Crystal record: Y6RuGa2 (P-62m)

The starting structure is a calculated one from the Alexandria database (agm002275065).

How was it computed?
Structure relaxed by r2SCAN in our DFT code. Also run on that structure: the hybrid HSE06 (our DFT code). Relaxed separately: PBEsol (our DFT code) and the machine-learned potential SevenNet-l3i5.

Computing times, on virtual CPUs of a shared Intel Xeon server
Method | k-points | One run
r2SCAN (our DFT code) | 5×5×7 | 87 s on 1 CPU
r2SCAN (VASP) | 5×5×7 | not given
PBEsol (our DFT code) | 5×5×7 | 35 s on 1 CPU
HSE06 (our DFT code) | 5×5×7 | 2.1 min on 6 CPUs
SevenNet-l3i5 | n/a | under 1 s on 1 CPU
One run is the wall time to compute the 9-atom cell from scratch, at fixed geometry with those k-points, plus any analysis of its bands, orbitals and charges, which differs between methods.

HSE06 tends to make a metal's bands too wide and its moments too large, so a GGA is often nearer to measurement. The density of states is a broadened average over interpolated bands, and can be 20% or more from the value at the Fermi level itself.

Where are the atoms?
Hexagonal, P-62m (No. 189), with a = 7.823 Å, c = 4.358 Å
Ga 2d (1/3, 2/3, 1/2)
Y 3f (0, 0.5868, 0), 3g (0, 0.2488, 1/2)
Ru 1a (0, 0, 0)

What does the calculation predict?
Formation energy (eV/atom): r2SCAN gives −0.469, PBEsol gives −0.408, SevenNet-l3i5 gives −0.476
Volume per atom (Å³): r2SCAN gives 25.67, PBEsol gives 24.66, SevenNet-l3i5 gives 26.05
Bulk modulus (GPa): PBEsol gives 65, SevenNet-l3i5 gives 64
Density of states at E_F (states/eV per atom): r2SCAN gives 1.00, HSE06 gives 0.81, PBEsol gives 1.17
Shear modulus (GPa): PBEsol gives 22, SevenNet-l3i5 gives 13
Debye temperature from elasticity (K): PBEsol gives 222, SevenNet-l3i5 gives 178
Highest phonon at Γ (cm⁻¹): PBEsol gives 191, SevenNet-l3i5 gives 175

It has no band gap in r2SCAN. It has none in HSE06 either.

What is known of its stability?
At 0 K, PBEsol finds no imaginary vibration at the zone centre.